Computed properties of NbCr2Si6 (C222)

This crystal was derived from NbV2Si6 (C222; itself made from VSi2 by substitution) by replacing V by Cr.

Method
GPAW relaxed the cell in PBE, with GPAW's PBE PAW data sets, plane waves to 550 eV, Gaussian smearing of 0.1 eV. A copy was also relaxed with the machine-learned potential MACE-MPA-0.

Computing times, on virtual CPUs of a shared server
Method | k-points | One run
PBE (GPAW) | 8×8×5 | 3.2 min on 2 CPUs
MACE-MPA-0 | n/a | under 1 s on 1 CPU
One run is the wall time to compute the 9-atom cell from scratch, at fixed geometry with those k-points, plus any analysis of its bands, orbitals and charges, which differs between methods.

The density of states is a broadened average over interpolated bands, and can be 20% or more from the value at the Fermi level itself. The properties listed below are for a state with no moment on Cr.

Properties
Method | Formation energy (eV/atom) | Volume per atom (Å³) | Bulk modulus (GPa) | Density of states at E_F (states/eV per atom)
PBE | −0.357 | 12.97 | n/a | 0.45
MACE-MPA-0 | −0.373 | 12.95 | 209 | n/a

It has no band gap in PBE, and the states at the Fermi level are mainly Cr d.

Stability
At 0 K, MACE-MPA-0 finds no imaginary vibration in a supercell of 72 atoms.

Structure
The crystal is orthorhombic (C222). Its primitive cell in POSCAR format:
NbCr2Si6
1.0
2.3045 -3.9413 0
2.3045 3.9413 0
0 0 6.4279
Si Cr Nb
6 2 1
Direct
0.3264 0.1568 0.16
0.1568 0.3264 0.84
0.1647 0.8353 0.5
0.6736 0.8432 0.16
0.8432 0.6736 0.84
0.8353 0.1647 0.5
0.5 0 0.8368
0 0.5 0.1632
0.5 0.5 0.5